Relaxed structures: RbBrCl2

One point defect at a time was put into RbBrCl2: Cl vacancy; Br-on-Cl antisite; Rb vacancy. The perfect cell has 48 atoms. Its lattice was held, and the atoms relaxed.

RbBrCl2 (R-3m), relaxed in r2SCAN (our DFT code):
{"group": "R-3m", "cell": {"a": 6.044, "c": 11.65}, "sites": [["Br", "3b", 0, 0, 0.5], ["Cl", "6c", 0, 0, 0.2934], ["Rb", "3a", 0, 0, 0]]}

RbBrCl2 (R-3m), relaxed in WC (SIESTA):
{"group": "R-3m", "cell": {"a": 5.905, "c": 11.754}, "sites": [["Br", "3b", 0, 0, 0.5], ["Cl", "6c", 0, 0, 0.2942], ["Rb", "3a", 0, 0, 0]]}

A neutral Cl vacancy in RbBrCl2 (R-3m), 48-atom cell, spin-polarized, relaxed in r2SCAN (our DFT code):
{"group": "P3m1", "cell": {"a": 12.089, "c": 11.65}, "sites": [["Br", "1a", 0, 0, 0.4869], ["Br", "1b", "1/3", "2/3", 0.1712], ["Br", "1c", "2/3", "1/3", 0.835], ["Br", "3d", 0.1694, 0.3387, 0.8353], ["Br", "3d", 0.3257, 0.1628, 0.1624], ["Br", "3d", 0.502, 0.0041, 0.4996], ["Cl", "1a", 0, 0, 0.7197], ["Cl", "1b", "1/3", "2/3", 0.3799], ["Cl", "1b", "1/3", "2/3", 0.9667], ["Cl", "1c", "2/3", "1/3", 0.0442], ["Cl", "1c", "2/3", "1/3", 0.6306], ["Cl", "3d", 0.1679, 0.3359, 0.0418], ["Cl", "3d", 0.1695, 0.3391, 0.6287], ["Cl", "3d", 0.3241, 0.162, 0.3687], ["Cl", "3d", 0.3301, 0.1651, 0.9561], ["Cl", "3d", 0.5015, 0.003, 0.7048], ["Cl", "3d", 0.5017, 0.0035, 0.2915], ["Rb", "1a", 0, 0, 0.9943], ["Rb", "1b", "1/3", "2/3", 0.6724], ["Rb", "1c", "2/3", "1/3", 0.3358], ["Rb", "3d", 0.1714, 0.3429, 0.3397], ["Rb", "3d", 0.3188, 0.1594, 0.6624], ["Rb", "3d", 0.5019, 0.0039, 0.9987]]}

A neutral Cl vacancy in RbBrCl2 (R-3m), 48-atom cell, spin-polarized, relaxed in PBEsol (our DFT code):
{"group": "P3m1", "cell": {"a": 11.92, "c": 11.6}, "sites": [["Br", "1a", 0, 0, 0.4913], ["Br", "1b", "1/3", "2/3", 0.1718], ["Br", "1c", "2/3", "1/3", 0.835], ["Br", "3d", 0.1695, 0.3391, 0.8353], ["Br", "3d", 0.3252, 0.1626, 0.1613], ["Br", "3d", 0.5023, 0.0045, 0.4996], ["Cl", "1a", 0, 0, 0.7218], ["Cl", "1b", "1/3", "2/3", 0.3796], ["Cl", "1b", "1/3", "2/3", 0.9676], ["Cl", "1c", "2/3", "1/3", 0.0433], ["Cl", "1c", "2/3", "1/3", 0.631], ["Cl", "3d", 0.1678, 0.3356, 0.041], ["Cl", "3d", 0.1698, 0.3395, 0.6292], ["Cl", "3d", 0.3199, 0.16, 0.3672], ["Cl", "3d", 0.3313, 0.1656, 0.9558], ["Cl", "3d", 0.5015, 0.0031, 0.7042], ["Cl", "3d", 0.5021, 0.0043, 0.2922], ["Rb", "1a", 0, 0, 0.9938], ["Rb", "1b", "1/3", "2/3", 0.673], ["Rb", "1c", "2/3", "1/3", 0.3353], ["Rb", "3d", 0.1717, 0.3434, 0.3411], ["Rb", "3d", 0.318, 0.159, 0.6619], ["Rb", "3d", 0.502, 0.004, 0.9986]]}

A neutral Cl vacancy in RbBrCl2 (R-3m), 48-atom cell, spin-polarized, relaxed in WC (SIESTA):
{"group": "P3m1", "cell": {"a": 11.809, "c": 11.754}, "sites": [["Br", "1a", 0, 0, 0.4923], ["Br", "1b", "1/3", "2/3", 0.1718], ["Br", "1c", "2/3", "1/3", 0.8346], ["Br", "3d", 0.1694, 0.3388, 0.8354], ["Br", "3d", 0.3263, 0.1632, 0.1608], ["Br", "3d", 0.502, 0.0041, 0.4995], ["Cl", "1a", 0, 0, 0.7229], ["Cl", "1b", "1/3", "2/3", 0.3792], ["Cl", "1b", "1/3", "2/3", 0.9676], ["Cl", "1c", "2/3", "1/3", 0.0424], ["Cl", "1c", "2/3", "1/3", 0.6305], ["Cl", "3d", 0.1677, 0.3353, 0.041], ["Cl", "3d", 0.1695, 0.3389, 0.6296], ["Cl", "3d", 0.3191, 0.1596, 0.3666], ["Cl", "3d", 0.3323, 0.1662, 0.9558], ["Cl", "3d", 0.5015, 0.0029, 0.7041], ["Cl", "3d", 0.5019, 0.0038, 0.2925], ["Rb", "1a", 0, 0, 0.9943], ["Rb", "1b", "1/3", "2/3", 0.673], ["Rb", "1c", "2/3", "1/3", 0.3353], ["Rb", "3d", 0.1711, 0.3421, 0.3412], ["Rb", "3d", 0.3197, 0.1599, 0.6622], ["Rb", "3d", 0.5013, 0.0027, 0.9986]]}

A neutral Br-on-Cl antisite in RbBrCl2 (R-3m), 48-atom cell, relaxed in r2SCAN (our DFT code):
{"group": "P3m1", "cell": {"a": 12.089, "c": 11.65}, "sites": [["Br", "1a", 0, 0, 0.2876], ["Br", "1a", 0, 0, 0.5024], ["Br", "1b", "1/3", "2/3", 0.1677], ["Br", "1c", "2/3", "1/3", 0.8318], ["Br", "3d", 0.0002, 0.5001, 0.5003], ["Br", "3d", 0.1672, 0.3343, 0.8344], ["Br", "3d", 0.336, 0.168, 0.166], ["Cl", "1a", 0, 0, 0.7122], ["Cl", "1b", "1/3", "2/3", 0.3752], ["Cl", "1b", "1/3", "2/3", 0.962], ["Cl", "1c", "2/3", "1/3", 0.0385], ["Cl", "1c", "2/3", "1/3", 0.6254], ["Cl", "3d", 0.0007, 0.5003, 0.2935], ["Cl", "3d", 0.1666, 0.3332, 0.0408], ["Cl", "3d", 0.167, 0.334, 0.6276], ["Cl", "3d", 0.3344, 0.1672, 0.9593], ["Cl", "3d", 0.3358, 0.1679, 0.3725], ["Cl", "3d", 0.5001, 0.0002, 0.7066], ["Rb", "1a", 0, 0, 0.991], ["Rb", "1b", "1/3", "2/3", 0.6683], ["Rb", "1c", "2/3", "1/3", 0.3322], ["Rb", "3d", 0.17, 0.3401, 0.3347], ["Rb", "3d", 0.3322, 0.1661, 0.6662], ["Rb", "3d", 0.5006, 0.0013, 0.0001]]}

A neutral Br-on-Cl antisite in RbBrCl2 (R-3m), 48-atom cell, relaxed in PBEsol (our DFT code):
{"group": "P3m1", "cell": {"a": 11.92, "c": 11.6}, "sites": [["Br", "1a", 0, 0, 0.2881], ["Br", "1a", 0, 0, 0.503], ["Br", "1b", "1/3", "2/3", 0.1679], ["Br", "1c", "2/3", "1/3", 0.8319], ["Br", "3d", 0.0001, 0.5001, 0.5002], ["Br", "3d", 0.1672, 0.3344, 0.8343], ["Br", "3d", 0.3356, 0.1678, 0.166], ["Cl", "1a", 0, 0, 0.7118], ["Cl", "1b", "1/3", "2/3", 0.3746], ["Cl", "1b", "1/3", "2/3", 0.9626], ["Cl", "1c", "2/3", "1/3", 0.038], ["Cl", "1c", "2/3", "1/3", 0.6261], ["Cl", "3d", 0.0006, 0.5003, 0.294], ["Cl", "3d", 0.1666, 0.3332, 0.0401], ["Cl", "3d", 0.167, 0.334, 0.6281], ["Cl", "3d", 0.3344, 0.1672, 0.9599], ["Cl", "3d", 0.3354, 0.1677, 0.3719], ["Cl", "3d", 0.5001, 0.0002, 0.706], ["Rb", "1a", 0, 0, 0.9907], ["Rb", "1b", "1/3", "2/3", 0.6684], ["Rb", "1c", "2/3", "1/3", 0.3322], ["Rb", "3d", 0.1699, 0.3399, 0.3347], ["Rb", "3d", 0.3324, 0.1662, 0.6663], ["Rb", "3d", 0.5006, 0.0012, 0.0001]]}

A neutral Br-on-Cl antisite in RbBrCl2 (R-3m), 48-atom cell, relaxed in WC (SIESTA):
{"group": "P3m1", "cell": {"a": 11.809, "c": 11.754}, "sites": [["Br", "1a", 0, 0, 0.2876], ["Br", "1a", 0, 0, 0.5023], ["Br", "1b", "1/3", "2/3", 0.1679], ["Br", "1c", "2/3", "1/3", 0.8323], ["Br", "3d", 0, 0.5, 0.5003], ["Br", "3d", 0.1671, 0.3342, 0.8344], ["Br", "3d", 0.3355, 0.1678, 0.1659], ["Cl", "1a", 0, 0, 0.7108], ["Cl", "1b", "1/3", "2/3", 0.3744], ["Cl", "1b", "1/3", "2/3", 0.9628], ["Cl", "1c", "2/3", "1/3", 0.0381], ["Cl", "1c", "2/3", "1/3", 0.6265], ["Cl", "3d", 0.0004, 0.5002, 0.2944], ["Cl", "3d", 0.1664, 0.3328, 0.04], ["Cl", "3d", 0.167, 0.334, 0.6284], ["Cl", "3d", 0.3344, 0.1672, 0.96], ["Cl", "3d", 0.3351, 0.1675, 0.3716], ["Cl", "3d", 0.5001, 0.0002, 0.7059], ["Rb", "1a", 0, 0, 0.9899], ["Rb", "1b", "1/3", "2/3", 0.6682], ["Rb", "1c", "2/3", "1/3", 0.3325], ["Rb", "3d", 0.1697, 0.3393, 0.3349], ["Rb", "3d", 0.3326, 0.1663, 0.666], ["Rb", "3d", 0.5004, 0.0008, 0.0003]]}

A neutral Rb vacancy in RbBrCl2 (R-3m), 48-atom cell, relaxed in r2SCAN (our DFT code):
{"group": "P-3m1", "cell": {"a": 12.089, "c": 11.65}, "sites": [["Br", "1b", 0, 0, 0.5], ["Br", "2d", "1/3", "2/3", 0.1628], ["Br", "3f", 0, 0.5, 0.5], ["Br", "6i", 0.1668, 0.3336, 0.8335], ["Cl", "2c", 0, 0, 0.2941], ["Cl", "2d", "1/3", "2/3", 0.3689], ["Cl", "2d", "1/3", "2/3", 0.9562], ["Cl", "6i", 0.0004, 0.5002, 0.2937], ["Cl", "6i", 0.1668, 0.3336, 0.6241], ["Cl", "6i", 0.1694, 0.3389, 0.0362], ["Rb", "2d", "1/3", "2/3", 0.6635], ["Rb", "3e", 0, 0.5, 0], ["Rb", "6i", 0.1632, 0.3265, 0.3298]]}

A neutral Rb vacancy in RbBrCl2 (R-3m), 48-atom cell, relaxed in PBEsol (our DFT code):
{"group": "P-3m1", "cell": {"a": 11.92, "c": 11.6}, "sites": [["Br", "1b", 0, 0, 0.5], ["Br", "2d", "1/3", "2/3", 0.1627], ["Br", "3f", 0, 0.5, 0.5], ["Br", "6i", 0.167, 0.334, 0.8334], ["Cl", "2c", 0, 0, 0.2945], ["Cl", "2d", "1/3", "2/3", 0.3684], ["Cl", "2d", "1/3", "2/3", 0.957], ["Cl", "6i", 0.0005, 0.5002, 0.2943], ["Cl", "6i", 0.1669, 0.3337, 0.6251], ["Cl", "6i", 0.1698, 0.3396, 0.0361], ["Rb", "2d", "1/3", "2/3", 0.6641], ["Rb", "3e", 0, 0.5, 0], ["Rb", "6i", 0.1632, 0.3263, 0.3296]]}

A neutral Rb vacancy in RbBrCl2 (R-3m), 48-atom cell, relaxed in WC (SIESTA):
{"group": "P-3m1", "cell": {"a": 11.809, "c": 11.754}, "sites": [["Br", "1b", 0, 0, 0.5], ["Br", "2d", "1/3", "2/3", 0.1621], ["Br", "3f", 0, 0.5, 0.5], ["Br", "6i", 0.1664, 0.3328, 0.8333], ["Cl", "2c", 0, 0, 0.2946], ["Cl", "2d", "1/3", "2/3", 0.3677], ["Cl", "2d", "1/3", "2/3", 0.9566], ["Cl", "6i", 0.0003, 0.5001, 0.2944], ["Cl", "6i", 0.1669, 0.3338, 0.6251], ["Cl", "6i", 0.169, 0.338, 0.0358], ["Rb", "2d", "1/3", "2/3", 0.6644], ["Rb", "3e", 0, 0.5, 0], ["Rb", "6i", 0.1641, 0.3282, 0.3301]]}
